Orthorhombic ScHf2NbO8 from first principles

ScHf2NbO8 was built from TiHf2NbO8 (Cmm2; itself made from TiO2 by substitution) by replacing Ti by Sc.

How was it computed?
LDA: plane-wave DFT (VASP), gave the structure
MACE-MPA-0: machine-learned potential, relaxed for itself
r2SCAN: meta-GGA DFT (VASP), at the LDA geometry

Computing times, on virtual CPUs of a shared server
Method | k-points | One run
LDA (VASP) | 7×7×6 | 3.1 min on 2 CPUs
r2SCAN (VASP) | 7×7×6 | 3.4 min on 4 CPUs
MACE-MPA-0 | n/a | under 1 s on 1 CPU
One run is the wall time to compute the 12-atom cell from scratch, at fixed geometry with those k-points, plus any analysis of its bands, orbitals and charges, which differs between methods.

Where are the atoms?
data_ScHf2NbO8
_symmetry_space_group_name_H-M 'Cmm2'
_symmetry_Int_Tables_number 35
_cell_length_a 6.68
_cell_length_b 6.751
_cell_length_c 6.283
_cell_angle_alpha 90
_cell_angle_beta 90
_cell_angle_gamma 90
loop_
_atom_site_label
_atom_site_fract_x
_atom_site_fract_y
_atom_site_fract_z
O1 0 0.3075 0.741
O2 0.1963 0 0.9976
O3 0 0.3101 0.2601
O4 0.2049 0 0.5047
Sc1 0 0 0.2496
Nb1 0 0.5 0.4933
Hf1 0 0.5 0.9989
Hf2 0 0 0.7513

Hf has 6 O at 2.03 to 2.08 Å; Sc has 6 O at 2.06 to 2.11 Å; Nb has 6 O at 1.95 to 2.03 Å.

What is known of its stability?
At 0 K, MACE-MPA-0 finds no imaginary vibration in a supercell of 48 atoms.

What does the calculation predict?
Property | Method and value
Band gap (eV) | LDA gives 2.71, r2SCAN gives 3.20
Formation energy (eV/atom) | LDA gives −3.697
Volume per atom (Å³) | LDA gives 11.80, MACE-MPA-0 gives 12.53
Bulk modulus (GPa) | MACE-MPA-0 gives 192
Harmonic-mean hole mass (m_e) | LDA gives 1.97

In LDA the gap is direct; the valence edge is mainly O p; the conduction edge is mainly Nb d.